Relaxed structures: In2PAs

In In2PAs, every In atom was replaced by Al or Ga. Each began in the structure of In2PAs, and the atoms and the lattice relaxed within its symmetry.

In2PAs (P-4m2), relaxed in r2SCAN+rVV10 (VASP):
{"group": "P-4m2", "cell": {"a": 4.232, "c": 5.983}, "sites": [["As", "1a", 0, 0, 0], ["In", "2g", 0, 0.5, 0.258], ["P", "1c", 0.5, 0.5, 0.5]]}

Ga2PAs (P-4m2), relaxed in r2SCAN+rVV10 (VASP):
{"group": "P-4m2", "cell": {"a": 3.918, "c": 5.546}, "sites": [["As", "1a", 0, 0, 0], ["Ga", "2g", 0, 0.5, 0.2587], ["P", "1c", 0.5, 0.5, 0.5]]}

Ga2PAs (P-4m2), held on the lattice of In2PAs, relaxed in PBEsol (Quantum ESPRESSO):
{"group": "P-4m2", "cell": {"a": 4.228, "c": 5.977}, "sites": [["As", "1a", 0, 0, 0], ["Ga", "2g", 0, 0.5, 0.2583], ["P", "1c", 0.5, 0.5, 0.5]]}

Ga2PAs (P-4m2), held on the lattice of In2PAs, relaxed in r2SCAN+rVV10 (VASP):
{"group": "P-4m2", "cell": {"a": 4.232, "c": 5.983}, "sites": [["As", "1a", 0, 0, 0], ["Ga", "2g", 0, 0.5, 0.2579], ["P", "1c", 0.5, 0.5, 0.5]]}
